Relaxed structures: InGa5P6

One point defect at a time was put into InGa5P6: P vacancy (site 1 of 4); In-on-Ga antisite (site 1 of 3); P interstitial. The perfect cell has 24 atoms. Its lattice was held, and the atoms relaxed.

A neutral P vacancy (site 1 of 4) in InGa5P6 (R3), 24-atom cell, relaxed in r2SCAN:
23
Lattice="-6.7482 0 0 3.3741 -5.8441 0 3.3741 -1.948 12.8412" pbc="T T T"
In -2.641 -2.093 0.381
P -1.018 -5.86 0.801
P 2.173 -3.925 0.815
Ga -1.398 -1.94 3.09
Ga -1.254 -5.815 3.161
Ga 2.083 -3.896 3.188
P 3.212 -5.872 3.83
P -0.178 -3.85 3.958
P -3.571 -1.935 4.048
In 3.332 -5.878 6.389
Ga -0.063 -3.883 6.38
Ga -3.425 -1.946 6.44
P 2.142 -3.804 7.226
P -1.035 -5.831 7.272
P -1.228 -2.073 7.296
Ga 2.248 -3.926 9.597
Ga -1.028 -5.822 9.675
Ga -1.048 -2.022 9.69
P 3.432 -5.858 10.364
P -3.327 -1.982 10.437
P 0.112 -3.922 10.566
Ga 0.192 -7.536 12.76
Ga 3.287 -5.766 12.755

A neutral P vacancy (site 1 of 4) in InGa5P6 (R3), 24-atom cell, relaxed in PBEsol:
23
Lattice="-6.7287 0 0 3.3644 -5.8273 0 3.3644 -1.9424 12.7966" pbc="T T T"
In -2.632 -2.084 0.379
P -1.002 -5.846 0.788
P 2.165 -3.903 0.809
Ga -1.245 -5.799 3.142
Ga -1.387 -1.936 3.062
Ga 2.08 -3.88 3.176
P 3.207 -5.856 3.809
P -0.177 -3.835 3.938
P -3.553 -1.927 4.029
In 3.323 -5.867 6.363
Ga -0.066 -3.87 6.352
Ga -3.411 -1.937 6.417
P -1.035 -5.812 7.249
P 2.136 -3.797 7.19
P -1.223 -2.065 7.28
Ga 2.24 -3.915 9.556
Ga -1.026 -5.807 9.651
Ga -1.047 -2.015 9.672
P 3.419 -5.835 10.334
P -3.323 -1.983 10.404
P 0.114 -3.913 10.544
Ga 0.171 -7.551 12.736
Ga 3.268 -5.727 12.721

A neutral In-on-Ga antisite (site 1 of 3) in InGa5P6 (R3), 24-atom cell, relaxed in r2SCAN:
24
Lattice="-6.7482 0 0 3.3741 -5.8441 0 3.3741 -1.948 12.8412" pbc="T T T"
Ga -3.353 -5.823 0.005
P -0.989 -1.962 0.704
P -1.167 -5.718 0.848
P 2.174 -3.998 0.837
Ga -1.114 -5.811 3.214
Ga 2.214 -3.897 3.203
In -1.112 -1.975 3.215
P 3.433 -5.728 3.956
P -3.508 -1.946 4.028
P 0.065 -4.006 4.12
Ga -3.404 -1.956 6.403
In 3.378 -5.826 6.458
Ga 0.012 -3.921 6.485
P -1.207 -2.054 7.227
P -1.001 -5.868 7.286
P 2.197 -3.78 7.307
Ga -1.103 -5.867 9.634
Ga -1.152 -1.955 9.593
Ga 2.261 -3.868 9.663
P -0.012 -3.891 10.322
P 3.379 -5.86 10.385
P -3.359 -1.937 10.472
Ga 3.389 -5.864 12.766
In -0.02 -3.89 12.83

A neutral In-on-Ga antisite (site 1 of 3) in InGa5P6 (R3), 24-atom cell, relaxed in PBEsol:
24
Lattice="-6.7287 0 0 3.3644 -5.8273 0 3.3644 -1.9424 12.7966" pbc="T T T"
Ga -3.343 -5.806 0.009
P -0.988 -1.958 0.701
P -1.161 -5.702 0.846
P 2.167 -3.985 0.833
Ga -1.109 -5.794 3.203
Ga 2.207 -3.884 3.191
In -1.109 -1.971 3.204
P 3.421 -5.713 3.941
P -3.495 -1.941 4.01
P 0.064 -3.993 4.109
In 3.368 -5.809 6.435
Ga -3.394 -1.951 6.376
Ga 0.013 -3.908 6.467
P -1.204 -2.046 7.2
P -0.999 -5.853 7.26
P 2.193 -3.77 7.284
Ga -1.101 -5.852 9.602
Ga 2.256 -3.857 9.635
Ga -1.15 -1.948 9.559
P 3.368 -5.844 10.346
P -0.013 -3.879 10.285
P -3.348 -1.931 10.439
Ga 3.379 -5.848 12.717
In -0.021 -3.878 12.786

A neutral P interstitial in InGa5P6 (R3), 24-atom cell, relaxed in r2SCAN:
25
Lattice="-6.7482 0 0 3.3741 -5.8441 0 3.3741 -1.948 12.8412" pbc="T T T"
Ga 3.155 -5.707 0.292
P -1.281 -5.621 0.798
P 2.033 -3.791 0.924
P -1.136 -1.91 0.891
Ga -1.144 -5.744 3.158
Ga -1.155 -1.924 3.231
Ga 2.17 -3.78 3.256
P 3.34 -5.765 3.85
P -3.406 -1.852 4.004
P -0.042 -3.845 4.062
In 3.442 -5.793 6.345
Ga 0.036 -3.869 6.41
Ga -3.325 -1.883 6.376
P -0.961 -5.814 7.245
P 2.256 -3.736 7.18
P -1.122 -2 7.166
Ga 2.4 -4.071 9.47
Ga -0.852 -2.101 9.459
Ga -1.119 -5.775 9.578
P 0.248 -4.015 10.279
P 3.389 -5.965 10.378
P -2.511 -3.052 10.691
P 2.528 -1.823 10.855
Ga 3.283 -5.736 12.78
In -0.105 -3.781 12.772

A neutral P interstitial in InGa5P6 (R3), 24-atom cell, relaxed in PBEsol:
25
Lattice="-6.7287 0 0 3.3644 -5.8273 0 3.3644 -1.9424 12.7966" pbc="T T T"
Ga 3.177 -5.706 0.281
P -1.249 -5.607 0.782
P 2.051 -3.786 0.906
P -1.112 -1.915 0.885
Ga -1.13 -5.726 3.141
Ga 2.172 -3.77 3.238
Ga -1.142 -1.921 3.221
P 3.338 -5.748 3.83
P -3.389 -1.846 3.979
P -0.034 -3.834 4.051
In 3.424 -5.767 6.324
Ga -3.319 -1.864 6.341
Ga 0.03 -3.846 6.398
P -0.966 -5.789 7.215
P 2.248 -3.711 7.152
P -1.132 -1.981 7.15
Ga 2.385 -4.043 9.439
Ga -0.893 -2.083 9.448
Ga -1.111 -5.772 9.543
P 0.225 -3.998 10.239
P 3.381 -5.938 10.337
P -2.512 -3.062 10.725
P 2.432 -1.855 10.818
Ga 3.299 -5.718 12.718
In -0.077 -3.774 12.727
